Mn3Rh6Pt3B5 (P-62m)

The starting structure is that of Pt9Cu3B5 (P-62m), with Cu replaced by Mn, and the Pt on one of its sites replaced by Rh.

Method
VASP relaxed the atoms and the lattice in PBE, with PBE PAW potentials (B, Mn_pv, Rh_pv, Pt), a 520 eV cutoff, Gaussian smearing of 0.1 eV and 4×4×9 k-points along the computed cell's own vectors. The spins are collinear and spin–orbit coupling is left out, so no moment has an orbital part. An atom's moment is the part within a sphere round it, so the atoms' moments needn't add up to the cell's. In a test, such moments on V to Ni lay typically 0.2 to 0.4 μB from measured ordered moments. In a test, a search of spin orders like the one below ended with antiparallel spins for three in four known antiferromagnets, and with parallel ones for seven in eight ferromagnets.

Computing times, on virtual CPUs of a shared Intel Xeon server
Method | k-points | Work | Runs | Total CPU time
PBE (VASP) | 4×4×9 | 1 cell of 17 atoms, relaxed | 5 | 1.8 h
A total includes any relaxation, mostly from another method's geometry, and further runs for band edges, spin states, other properties or references, whose cells and meshes can differ.

The PBE formation energy is against the pure elements, each relaxed by the same method, and has no fitted corrections. In a test on known compounds, such values lay typically 0.05 eV per atom from measured enthalpies, and over 0.18 in one case of ten. It doesn't show whether the crystal is stable against other compounds.

Structure
The crystal is hexagonal, P-62m (No. 189), with a = 9.013 Å, c = 2.966 Å. These and the sites are of the conventional cell, and the computed one has 17 atoms.

Element | Site | Position | Spin moment in PBE (μB)
B | 3g | 0, 0.8113, 1/2 | −0.02
B | 2c | 1/3, 2/3, 0 | −0.04
Mn | 3f | 0, 0.4650, 0 | 3.76
Rh | 6k | 0.2668, 0.4620, 1/2 | 0.28
Pt | 3f | 0, 0.1780, 0 | 0.06

Results
Property | Method and value
Net spin moment of the 17-atom cell | PBE gives 13.39 μB
Formation energy | PBE gives −0.303 eV/atom
Volume | PBE gives 12.28 Å³ per atom

In PBE the state given has parallel spins, and no gap or one of under 0.1 eV. Its spins started with sizes of 4 μB on Mn. The crystal was first relaxed from a start with parallel spins, and one other pattern of signs was then tried at that geometry. The first state is the one given. The other had antiparallel spins that don't cancel, with a net moment of 4.45 μB for this cell, and lay 4 meV per atom of Mn above it. So small a difference leaves the true order open. The relaxation kept the symmetry of the atoms and their starting spins. Any distortions of under 0.02 Å were then averaged out.